Relaxed structures: Mg2SiO4

A uniaxial stress strained Mg2SiO4 along [110]. Positive strain is tensile. The atoms and the rest of the lattice relaxed, so that the only stress is the imposed one.

Mg2SiO4 (Fd-3m), relaxed in PBEsol+D3(BJ) (GPAW):
{"group": "Fd-3m", "origin": 2, "cell": {"a": 8.048}, "sites": [["Mg", "16d", 0, 0, 0.5], ["O", "32e", 0.005, 0.005, 0.245], ["Si", "8a", 0.125, 0.125, 0.125]]}

Mg2SiO4 (Fd-3m), -0.8% uniaxial strain along [110], relaxed in PBEsol (VASP):
{"group": "Imma", "cell": {"a": 5.666, "b": 5.719, "c": 8.095}, "sites": [["Mg", "4a", 0, 0, 0], ["Mg", "4d", 0.25, 0.25, 0.75], ["O", "8h", 0, 0.0114, 0.2555], ["O", "8i", 0.2397, 0.25, 0.4951], ["Si", "4e", 0, 0.25, 0.3748]]}

Mg2SiO4 (Fd-3m), -0.8% uniaxial strain along [110], relaxed in LDA (SIESTA):
{"group": "Imma", "cell": {"a": 5.622, "b": 5.676, "c": 8.032}, "sites": [["Mg", "4a", 0, 0, 0], ["Mg", "4d", 0.25, 0.25, 0.75], ["O", "8h", 0, 0.0108, 0.2551], ["O", "8i", 0.2402, 0.25, 0.4955], ["Si", "4e", 0, 0.25, 0.3748]]}

Mg2SiO4 (Fd-3m), -1.6% uniaxial strain along [110], relaxed in PBEsol (VASP):
{"group": "Imma", "cell": {"a": 5.62, "b": 5.728, "c": 8.114}, "sites": [["Mg", "4a", 0, 0, 0], ["Mg", "4d", 0.25, 0.25, 0.75], ["O", "8h", 0, 0.0119, 0.2556], ["O", "8i", 0.2402, 0.25, 0.4956], ["Si", "4e", 0, 0.25, 0.3747]]}

Mg2SiO4 (Fd-3m), -1.6% uniaxial strain along [110], relaxed in LDA (SIESTA):
{"group": "Imma", "cell": {"a": 5.577, "b": 5.686, "c": 8.049}, "sites": [["Mg", "4a", 0, 0, 0], ["Mg", "4d", 0.25, 0.25, 0.75], ["O", "8h", 0, 0.0115, 0.255], ["O", "8i", 0.2406, 0.25, 0.496], ["Si", "4e", 0, 0.25, 0.3746]]}

Mg2SiO4 (Fd-3m), -2.4% uniaxial strain along [110], relaxed in PBEsol (VASP):
{"group": "Imma", "cell": {"a": 5.574, "b": 5.737, "c": 8.132}, "sites": [["Mg", "4a", 0, 0, 0], ["Mg", "4d", 0.25, 0.25, 0.75], ["O", "8h", 0, 0.0125, 0.2556], ["O", "8i", 0.2406, 0.25, 0.4961], ["Si", "4e", 0, 0.25, 0.3745]]}

Mg2SiO4 (Fd-3m), -2.4% uniaxial strain along [110], relaxed in PBEsol+D3(BJ) (GPAW):
{"group": "Imma", "cell": {"a": 5.554, "b": 5.718, "c": 8.101}, "sites": [["Mg", "4a", 0, 0, 0], ["Mg", "4d", 0.25, 0.25, 0.75], ["O", "8h", 0, 0.0117, 0.255], ["O", "8i", 0.2414, 0.25, 0.4967], ["Si", "4e", 0, 0.25, 0.3744]]}

Mg2SiO4 (Fd-3m), -2.4% uniaxial strain along [110], relaxed in LDA (SIESTA):
{"group": "Imma", "cell": {"a": 5.531, "b": 5.696, "c": 8.066}, "sites": [["Mg", "4a", 0, 0, 0], ["Mg", "4d", 0.25, 0.25, 0.75], ["O", "8h", 0, 0.0121, 0.255], ["O", "8i", 0.2409, 0.25, 0.4966], ["Si", "4e", 0, 0.25, 0.3744]]}

Mg2SiO4 (Fd-3m), -2.4% uniaxial strain along [110], other dimensions held, relaxed in PBEsol (VASP):
{"group": "Imma", "cell": {"a": 5.574, "b": 5.711, "c": 8.077}, "sites": [["Mg", "4a", 0, 0, 0], ["Mg", "4d", 0.25, 0.25, 0.75], ["O", "8h", 0, 0.0118, 0.2554], ["O", "8i", 0.2408, 0.25, 0.4961], ["Si", "4e", 0, 0.25, 0.3745]]}

Mg2SiO4 (Fd-3m), -2.4% uniaxial strain along [110], other dimensions held, relaxed in LDA (SIESTA):
{"group": "Imma", "cell": {"a": 5.531, "b": 5.667, "c": 8.015}, "sites": [["Mg", "4a", 0, 0, 0], ["Mg", "4d", 0.25, 0.25, 0.75], ["O", "8h", 0, 0.0114, 0.2549], ["O", "8i", 0.2411, 0.25, 0.4965], ["Si", "4e", 0, 0.25, 0.3745]]}
